Tetragonal Cu2HgHfS4 from first principles

This crystal was derived from Cu2HgSnS4 (I-42m) by replacing Sn by Hf.

PBEsol: plane-wave DFT (VASP), gave the structure
SevenNet-l3i5: machine-learned potential, relaxed for itself

Computing times, on virtual CPUs of a shared server
Method | k-points | One run
PBEsol (VASP) | 6×6×6 | 3.8 min on 1 CPU
SevenNet-l3i5 | n/a | under 1 s on 1 CPU
One run is the wall time to compute the 8-atom cell from scratch, at fixed geometry with those k-points, plus any analysis of its bands, orbitals and charges, which differs between methods.

Spin-orbit coupling is left out of the properties listed below, though the crystal holds Hg. The formation energy's elemental references include the S8 molecule.

The crystal is tetragonal (I-42m). Its primitive cell in extended XYZ format, in Å:
8
Lattice="-2.7536 2.7536 5.4313 2.7536 -2.7536 5.4313 2.7536 2.7536 -5.4313" pbc="T T T"
S -1.313 1.313 6.951
S 1.313 -1.313 6.951
S 1.313 1.313 3.912
S 1.44 1.44 -1.52
Cu 2.754 0 2.716
Cu 0 2.754 2.716
Hf 0 0 5.431
Hg 0 0 0

Hf has 4 S at 2.40 Å; Cu has 4 S at 2.29 Å; Hg has 4 S at 2.54 Å.

Property | Method and value
Band gap (eV) | PBEsol gives 0.62
Formation energy (eV/atom) | PBEsol gives −0.643, SevenNet-l3i5 gives −0.607
Volume per atom (Å³) | PBEsol gives 20.59, SevenNet-l3i5 gives 21.75
Bulk modulus (GPa) | PBEsol gives 79, SevenNet-l3i5 gives 61
Harmonic-mean electron mass (m_e) | PBEsol gives 0.486
Harmonic-mean hole mass (m_e) | PBEsol gives 1.04
Shear modulus (GPa) | PBEsol gives 16, SevenNet-l3i5 gives 14
Debye temperature from elasticity (K) | PBEsol gives 193, SevenNet-l3i5 gives 186
Highest TO phonon at Γ (cm⁻¹) | PBEsol gives 371, SevenNet-l3i5 gives 365

In PBEsol the gap is indirect; the valence edge is mainly Cu d and S p; the conduction edge is mainly Hf d and Hg s.

At 0 K, PBEsol finds no imaginary vibration at the zone centre.